Ti6TaAl5 (Cmmm)

Ti6TaAl5 was built from Ti6MoAl5 (Cmmm) by replacing Mo by Ta.

We optimised the atoms and lattice with plane-wave r2SCAN in our DFT code, keeping the symmetry. We then ran vdW-DF-cx (Quantum ESPRESSO) on the result. For comparison we relaxed it with the hybrid HSE06 (our DFT code) and PBEsol (our DFT code).

Computing times, on virtual CPUs of a shared AMD EPYC server
Method | k-points | One run
r2SCAN (our DFT code) | 7×7×5 | 65 s on 1 CPU
r2SCAN (VASP) | 7×7×5 | not given
PBEsol (our DFT code) | 7×7×5 | 35 s on 1 CPU
vdW-DF-cx (Quantum ESPRESSO) | 7×7×5 | not given
r2SCAN+rVV10+SOC (our DFT code) | 7×7×5 | 77 s on 2 CPUs
HSE06 (our DFT code) | 7×7×5 | 62 s on 8 CPUs
One run is the wall time to compute the 12-atom cell from scratch, at fixed geometry with those k-points, plus any analysis of its bands, orbitals and charges, which differs between methods.

A machine-learned potential finds that this structure, once disturbed, distorts and gains at least 15 meV per atom. HSE06 tends to make a metal's bands too wide and its moments too large, so a GGA is often nearer to measurement. The density of states is a broadened average over interpolated bands, and can be 20% or more from the value at the Fermi level itself.

The crystal is orthorhombic (Cmmm). Its primitive cell in POSCAR format:
Ti6TaAl5
1.0
2.2548 -6.8028 0
2.2548 6.8028 0
0 0 6.3625
Al Ti Ta
5 6 1
Direct
0.5 0.5 0.5
0.8472 0.1528 0
0.1528 0.8472 0
0.8291 0.1709 0.5
0.1709 0.8291 0.5
0 0 0.2641
0 0 0.7359
0.6688 0.3312 0.2414
0.3312 0.6688 0.7586
0.3312 0.6688 0.2414
0.6688 0.3312 0.7586
0.5 0.5 0

Property | r2SCAN | HSE06 | PBEsol | vdW-DF-cx
Formation energy (eV/atom) | −0.358 | −0.356 | −0.324 | n/a
Volume per atom (Å³) | 16.27 | 16.16 | 15.98 | n/a
Density of states within 0.4 eV of E_F (states/eV per atom) | 0.77 | 0.52 | 0.87 | 0.88
Highest phonon at Γ (cm⁻¹) | n/a | n/a | 363 | n/a

It has no band gap in r2SCAN, and the states at the Fermi level are mainly Ti d. It has none in HSE06 either. The force field EAM disagrees on the volume per atom, giving 18.11 Å³. The machine-learned potential SevenNet-l3i5 has no result, as it relaxes the crystal to another structure.

At 0 K, PBEsol finds it unstable against strain.